Relaxed structures: GeBi2Sb2Te7

In GeBi2Sb2Te7, one Sb atom in 6 (site 1 of 2) was replaced by In, Sn or Hf. All runs used one cell of 36 atoms, in which the atoms and the lattice relaxed.

GeBi2Sb2Te7 (P3m1), relaxed in rVV10:
{"group": "P3m1", "cell": {"a": 4.421, "c": 23.972}, "sites": [["Bi", "1b", "1/3", "2/3", 0.656], ["Bi", "1b", "1/3", "2/3", 0.9173], ["Ge", "1a", 0, 0, 0.4964], ["Sb", "1c", "2/3", "1/3", 0.0882], ["Sb", "1c", "2/3", "1/3", 0.3412], ["Te", "1a", 0, 0, 0.0049], ["Te", "1a", 0, 0, 0.2702], ["Te", "1a", 0, 0, 0.7303], ["Te", "1b", "1/3", "2/3", 0.1594], ["Te", "1b", "1/3", "2/3", 0.4258], ["Te", "1c", "2/3", "1/3", 0.5675], ["Te", "1c", "2/3", "1/3", 0.8427]]}

In substituting for Sb (site 1 of 2) in GeBi2Sb2Te7 (P3m1), 1 in 6, relaxed in rVV10:
{"group": "P31m", "cell": {"a": 7.639, "c": 24.038}, "sites": [["Bi", "3c", 0, 0.3329, 0.9175], ["Bi", "3c", 0, 0.3337, 0.6555], ["Ge", "3c", 0, 0.6682, 0.496], ["In", "1a", 0, 0, 0.3421], ["Sb", "1a", 0, 0, 0.0894], ["Sb", "2b", "1/3", "2/3", 0.0882], ["Sb", "2b", "1/3", "2/3", 0.3407], ["Te", "1a", 0, 0, 0.5671], ["Te", "1a", 0, 0, 0.8428], ["Te", "2b", "1/3", "2/3", 0.5666], ["Te", "2b", "1/3", "2/3", 0.8428], ["Te", "3c", 0, 0.3269, 0.4255], ["Te", "3c", 0, 0.3327, 0.1595], ["Te", "3c", 0, 0.666, 0.0048], ["Te", "3c", 0, 0.6663, 0.7297], ["Te", "3c", 0, 0.6684, 0.2723]]}

Sn substituting for Sb (site 1 of 2) in GeBi2Sb2Te7 (P3m1), 1 in 6, relaxed in rVV10:
{"group": "P31m", "cell": {"a": 7.645, "c": 24.017}, "sites": [["Bi", "3c", 0, 0.3322, 0.6557], ["Bi", "3c", 0, 0.3333, 0.9171], ["Ge", "3c", 0, 0.6654, 0.4954], ["Sb", "1a", 0, 0, 0.0889], ["Sb", "2b", "1/3", "2/3", 0.0882], ["Sb", "2b", "1/3", "2/3", 0.3393], ["Sn", "1a", 0, 0, 0.3423], ["Te", "1a", 0, 0, 0.5692], ["Te", "1a", 0, 0, 0.8425], ["Te", "2b", "1/3", "2/3", 0.5679], ["Te", "2b", "1/3", "2/3", 0.8425], ["Te", "3c", 0, 0.3322, 0.1595], ["Te", "3c", 0, 0.3364, 0.4275], ["Te", "3c", 0, 0.6648, 0.27], ["Te", "3c", 0, 0.6662, 0.0048], ["Te", "3c", 0, 0.6663, 0.7304]]}

Hf substituting for Sb (site 1 of 2) in GeBi2Sb2Te7 (P3m1), 1 in 6, spin-polarized, relaxed in rVV10:
{"group": "P31m", "cell": {"a": 7.681, "c": 23.911}, "sites": [["Bi", "3c", 0, 0.3334, 0.0825], ["Bi", "3c", 0, 0.3375, 0.3438], ["Ge", "3c", 0, 0.6743, 0.5023], ["Hf", "1a", 0, 0, 0.6497], ["Sb", "1a", 0, 0, 0.9109], ["Sb", "2b", "1/3", "2/3", 0.6598], ["Sb", "2b", "1/3", "2/3", 0.9127], ["Te", "1a", 0, 0, 0.1569], ["Te", "1a", 0, 0, 0.4349], ["Te", "2b", "1/3", "2/3", 0.1567], ["Te", "2b", "1/3", "2/3", 0.4352], ["Te", "3c", 0, 0.3157, 0.5784], ["Te", "3c", 0, 0.3338, 0.8423], ["Te", "3c", 0, 0.6655, 0.9961], ["Te", "3c", 0, 0.6672, 0.2712], ["Te", "3c", 0, 0.689, 0.7229]]}
